Relaxed structures: Au12Ge

In Au12Ge, one Au atom in 24 was replaced by Cu, Ga or Pd. All runs used one cell of 26 atoms, in which the atoms and the lattice relaxed.

Au12Ge (Im-3), relaxed in HSE06:
{"group": "Im-3", "cell": {"a": 7.753}, "sites": [["Au", "24g", 0, 0.3129, 0.1838], ["Ge", "2a", 0, 0, 0]]}

Au12Ge (Im-3), relaxed in HSE12s:
{"group": "Im-3", "cell": {"a": 7.758}, "sites": [["Au", "24g", 0, 0.3128, 0.1835], ["Ge", "2a", 0, 0, 0]]}

Cu substituting for Au in Au12Ge (Im-3), 1 in 24, relaxed in r2SCAN:
26
Lattice="-7.7093 -0.0149 0 -0.0149 -7.6925 0 0 0 7.7547" pbc="T T T"
Ge -0.102 -7.679 0
Au -5.136 -6.323 0
Cu -2.372 -6.213 0
Au -5.38 -1.434 0
Au -2.513 -1.248 0
Au -0.045 -5.321 1.399
Au -5.294 -3.884 1.443
Au -2.454 -3.875 1.387
Au -0.026 -2.433 1.423
Au -6.271 -7.631 2.416
Au -3.778 -6.26 2.415
Au -1.4 -0.055 2.412
Au -3.877 -1.465 2.451
Au -1.435 -5.327 3.877
Au -6.292 -5.197 3.877
Ge -3.867 -3.869 3.877
Au -1.462 -2.504 3.877
Au -6.302 -2.362 3.877
Au -6.271 -7.631 5.338
Au -3.778 -6.26 5.34
Au -3.877 -1.465 5.303
Au -1.4 -0.055 5.342
Au -5.294 -3.884 6.312
Au -0.026 -2.433 6.332
Au -0.045 -5.321 6.356
Au -2.454 -3.875 6.368

Cu substituting for Au in Au12Ge (Im-3), 1 in 24, relaxed in PBEsol:
26
Lattice="-7.6383 -0.0038 0 -0.0038 -7.6242 0 0 0 7.6693" pbc="T T T"
Ge -0.057 -7.596 0
Au -5.138 -6.241 0
Cu -2.359 -6.176 0
Au -5.302 -1.414 0
Au -2.443 -1.289 0
Au -0.032 -5.265 1.392
Au -5.244 -3.832 1.435
Au -2.421 -3.844 1.382
Au -0.021 -2.393 1.413
Au -6.21 -7.587 2.387
Au -3.755 -6.197 2.382
Au -3.83 -1.447 2.42
Au -1.401 -0.022 2.377
Au -6.21 -5.186 3.835
Au -1.421 -5.25 3.835
Ge -3.819 -3.831 3.835
Au -6.228 -2.367 3.835
Au -1.449 -2.441 3.835
Au -3.83 -1.447 5.25
Au -6.21 -7.587 5.282
Au -3.755 -6.197 5.287
Au -1.401 -0.022 5.293
Au -5.244 -3.832 6.235
Au -0.032 -5.265 6.277
Au -2.421 -3.844 6.287
Au -0.021 -2.393 6.257

Cu substituting for Au in Au12Ge (Im-3), 1 in 24, relaxed in HSE06:
26
Lattice="-7.7231 -0.0041 0 -0.0041 -7.7032 0 0 0 7.7474" pbc="T T T"
Ge -0.046 -7.687 0
Au -5.208 -6.311 0
Cu -2.395 -6.246 0
Au -5.349 -1.428 0
Au -2.462 -1.302 0
Au -0.032 -5.317 1.402
Au -2.449 -3.882 1.399
Au -0.017 -2.421 1.423
Au -5.291 -3.875 1.451
Au -6.289 -7.678 2.412
Au -3.811 -6.263 2.418
Au -3.867 -1.454 2.449
Au -1.414 -0.009 2.395
Au -1.446 -5.291 3.874
Au -6.286 -5.247 3.874
Ge -3.862 -3.86 3.874
Au -1.46 -2.455 3.874
Au -6.294 -2.409 3.874
Au -6.289 -7.678 5.336
Au -3.811 -6.263 5.33
Au -3.867 -1.454 5.298
Au -1.414 -0.009 5.353
Au -0.032 -5.317 6.345
Au -5.291 -3.875 6.297
Au -2.449 -3.882 6.349
Au -0.017 -2.421 6.325

Cu substituting for Au in Au12Ge (Im-3), 1 in 24, relaxed in HSE12s:
26
Lattice="-7.7373 0.0099 0 0.0099 -7.7105 0 0 0 7.745" pbc="T T T"
Ge -0.023 -7.699 0
Au -5.229 -6.299 0
Cu -2.4 -6.261 0
Au -5.345 -1.409 0
Au -2.45 -1.314 0
Au -0.022 -5.319 1.401
Au -2.448 -3.885 1.403
Au -0.009 -2.425 1.42
Au -5.287 -3.864 1.452
Au -6.294 -7.685 2.413
Au -1.405 -7.706 2.391
Au -3.813 -6.265 2.42
Au -3.869 -1.445 2.45
Au -6.283 -5.252 3.873
Au -1.441 -5.277 3.873
Ge -3.861 -3.854 3.873
Au -6.3 -2.416 3.873
Au -1.46 -2.44 3.873
Au -6.294 -7.685 5.332
Au -3.813 -6.265 5.325
Au -3.869 -1.445 5.295
Au -1.405 -7.706 5.354
Au -0.022 -5.319 6.344
Au -5.287 -3.864 6.293
Au -2.448 -3.885 6.342
Au -0.009 -2.425 6.325

Ga substituting for Au in Au12Ge (Im-3), 1 in 24, relaxed in r2SCAN:
26
Lattice="-7.7834 0.0056 0 0.0057 -7.6922 0 0 0 7.7464" pbc="T T T"
Au -5.386 -6.282 0
Ga -2.745 -6.151 0
Au -5.346 -1.433 0
Au -2.466 -1.162 0
Ge -7.781 -0.009 0
Au -0.02 -5.284 1.406
Au -2.446 -3.841 1.389
Au -7.775 -2.421 1.418
Au -5.306 -3.856 1.452
Au -1.38 -7.685 2.431
Au -3.85 -6.298 2.438
Au -3.854 -1.475 2.443
Au -6.32 -0.013 2.432
Au -6.329 -5.269 3.873
Au -1.434 -5.256 3.873
Ge -3.871 -3.88 3.873
Au -6.319 -2.443 3.873
Au -1.424 -2.445 3.873
Au -1.38 -7.685 5.315
Au -3.85 -6.298 5.309
Au -3.854 -1.475 5.303
Au -6.32 -0.013 5.314
Au -0.02 -5.284 6.341
Au -5.306 -3.856 6.295
Au -7.775 -2.421 6.328
Au -2.446 -3.841 6.357

Ga substituting for Au in Au12Ge (Im-3), 1 in 24, relaxed in PBEsol:
26
Lattice="-7.6929 0.0014 0 0.0014 -7.6343 0 0 0 7.6669" pbc="T T T"
Au -5.3 -6.238 0
Ga -2.637 -6.145 0
Au -5.277 -1.43 0
Au -2.408 -1.237 0
Ge -7.659 -0.018 0
Au -0.029 -5.249 1.392
Au -5.259 -3.833 1.438
Au -2.429 -3.815 1.386
Au -7.691 -2.404 1.409
Au -1.383 -7.62 2.393
Au -3.815 -6.233 2.411
Au -3.818 -1.453 2.418
Au -6.253 -0.008 2.4
Au -6.265 -5.231 3.833
Au -1.434 -5.212 3.833
Ge -3.837 -3.839 3.833
Au -6.243 -2.418 3.833
Au -1.421 -2.411 3.833
Au -3.818 -1.453 5.249
Au -1.383 -7.62 5.274
Au -3.815 -6.233 5.256
Au -6.253 -0.008 5.267
Au -5.259 -3.833 6.229
Au -0.029 -5.249 6.275
Au -2.429 -3.815 6.281
Au -7.691 -2.404 6.257

Ga substituting for Au in Au12Ge (Im-3), 1 in 24, relaxed in HSE06:
26
Lattice="-7.7706 -0.008 0 -0.0078 -7.7102 0 0 0 7.745" pbc="T T T"
Au -5.357 -6.327 0
Ga -2.681 -6.186 0
Au -5.326 -1.462 0
Au -2.443 -1.215 0
Ge -7.729 -0.032 0
Au -0.038 -5.3 1.401
Au -2.462 -3.846 1.397
Au -7.77 -2.438 1.418
Au -5.314 -3.889 1.452
Au -1.403 -7.696 2.418
Au -3.861 -6.303 2.438
Au -3.856 -1.476 2.446
Au -6.318 -0.019 2.426
Au -6.34 -5.291 3.873
Au -1.459 -5.263 3.873
Ge -3.882 -3.883 3.873
Au -6.309 -2.455 3.873
Au -1.431 -2.44 3.873
Au -1.403 -7.696 5.327
Au -3.861 -6.303 5.307
Au -3.856 -1.476 5.299
Au -6.318 -0.019 5.319
Au -0.038 -5.3 6.344
Au -5.314 -3.889 6.293
Au -2.462 -3.846 6.348
Au -7.77 -2.438 6.327

Ga substituting for Au in Au12Ge (Im-3), 1 in 24, relaxed in HSE12s:
26
Lattice="-7.7741 -0.0091 0 -0.0089 -7.716 0 0 0 7.751" pbc="T T T"
Au -5.355 -6.335 0
Ga -2.676 -6.192 0
Au -5.331 -1.462 0
Au -2.446 -1.218 0
Ge -7.735 -0.028 0
Au -0.037 -5.306 1.402
Au -2.465 -3.85 1.399
Au -7.775 -2.439 1.417
Au -5.318 -3.891 1.453
Au -1.404 -7.708 2.421
Au -3.861 -6.306 2.44
Au -6.322 -0.016 2.429
Au -3.861 -1.476 2.45
Au -6.34 -5.291 3.876
Au -1.458 -5.272 3.876
Ge -3.883 -3.886 3.876
Au -6.314 -2.456 3.876
Au -1.435 -2.449 3.876
Au -1.404 -7.708 5.33
Au -3.861 -6.306 5.311
Au -3.861 -1.476 5.301
Au -6.322 -0.016 5.322
Au -0.037 -5.306 6.349
Au -5.318 -3.891 6.298
Au -7.775 -2.439 6.334
Au -2.465 -3.85 6.352

Pd substituting for Au in Au12Ge (Im-3), 1 in 24, relaxed in r2SCAN:
26
Lattice="-7.716 -0.029 0 -0.029 -7.7505 0 0 0 7.7352" pbc="T T T"
Ge -0.169 -7.711 0
Pd -2.299 -6.408 0
Au -5.249 -6.31 0
Au -2.481 -1.498 0
Au -5.37 -1.389 0
Au -7.708 -5.345 1.425
Au -2.458 -3.955 1.426
Au -5.294 -3.861 1.442
Au -0.033 -2.421 1.42
Au -6.318 -7.712 2.411
Au -3.841 -6.319 2.413
Au -3.89 -1.465 2.441
Au -1.424 -0.055 2.432
Au -1.45 -5.357 3.868
Au -6.265 -5.264 3.868
Ge -3.851 -3.882 3.868
Au -1.469 -2.51 3.868
Au -6.307 -2.401 3.868
Au -6.318 -7.712 5.324
Au -3.841 -6.319 5.323
Au -3.89 -1.465 5.294
Au -1.424 -0.055 5.303
Au -7.708 -5.345 6.311
Au -2.458 -3.955 6.309
Au -5.294 -3.861 6.293
Au -0.033 -2.421 6.315

Pd substituting for Au in Au12Ge (Im-3), 1 in 24, relaxed in PBEsol:
26
Lattice="-7.6435 -0.0258 0 -0.0259 -7.6724 0 0 0 7.6602" pbc="T T T"
Ge -0.143 -7.618 0
Au -5.222 -6.253 0
Pd -2.29 -6.317 0
Au -2.438 -1.468 0
Au -5.315 -1.395 0
Au -7.64 -5.292 1.418
Au -2.427 -3.898 1.419
Au -5.248 -3.831 1.432
Au -0.027 -2.387 1.413
Au -6.254 -7.654 2.384
Au -3.812 -6.247 2.385
Au -3.843 -1.458 2.411
Au -1.417 -0.038 2.401
Au -1.443 -5.29 3.83
Au -6.201 -5.239 3.83
Ge -3.819 -3.853 3.83
Au -1.455 -2.462 3.83
Au -6.23 -2.396 3.83
Au -3.843 -1.458 5.25
Au -6.254 -7.654 5.276
Au -3.812 -6.247 5.275
Au -1.417 -0.038 5.259
Au -7.64 -5.292 6.242
Au -2.427 -3.898 6.241
Au -5.248 -3.831 6.228
Au -0.027 -2.387 6.247

Pd substituting for Au in Au12Ge (Im-3), 1 in 24, relaxed in HSE06:
26
Lattice="-7.7237 -0.0325 0 -0.0326 -7.7533 0 0 0 7.7373" pbc="T T T"
Ge -0.182 -7.694 0
Pd -2.303 -6.406 0
Au -5.28 -6.321 0
Au -2.472 -1.494 0
Au -5.377 -1.403 0
Au -7.718 -5.35 1.43
Au -5.297 -3.871 1.448
Au -2.457 -3.949 1.433
Au -0.029 -2.412 1.422
Au -6.329 -7.73 2.405
Au -3.855 -6.321 2.414
Au -3.889 -1.472 2.439
Au -1.426 -0.05 2.431
Au -1.465 -5.356 3.869
Au -6.269 -5.282 3.869
Ge -3.859 -3.889 3.869
Au -1.475 -2.506 3.869
Au -6.303 -2.417 3.869
Au -6.329 -7.73 5.332
Au -3.855 -6.321 5.324
Au -3.889 -1.472 5.298
Au -1.426 -0.05 5.307
Au -7.718 -5.35 6.308
Au -5.297 -3.871 6.289
Au -2.457 -3.949 6.304
Au -0.029 -2.412 6.315

Pd substituting for Au in Au12Ge (Im-3), 1 in 24, relaxed in HSE12s:
26
Lattice="-7.7251 -0.0341 0 -0.0341 -7.7577 0 0 0 7.7475" pbc="T T T"
Ge -0.189 -7.697 0
Pd -2.304 -6.418 0
Au -5.28 -6.329 0
Au -2.475 -1.492 0
Au -5.377 -1.401 0
Au -7.72 -5.355 1.428
Au -2.46 -3.951 1.434
Au -5.296 -3.874 1.449
Au -0.029 -2.413 1.42
Au -6.334 -7.736 2.408
Au -3.859 -6.325 2.422
Au -3.889 -1.473 2.446
Au -1.423 -0.049 2.435
Au -1.466 -5.355 3.874
Au -6.274 -5.284 3.874
Ge -3.859 -3.891 3.874
Au -1.474 -2.509 3.874
Au -6.306 -2.423 3.874
Au -6.334 -7.736 5.339
Au -3.859 -6.325 5.326
Au -3.889 -1.473 5.301
Au -1.423 -0.049 5.312
Au -7.72 -5.355 6.32
Au -2.46 -3.951 6.314
Au -5.296 -3.874 6.298
Au -0.029 -2.413 6.327
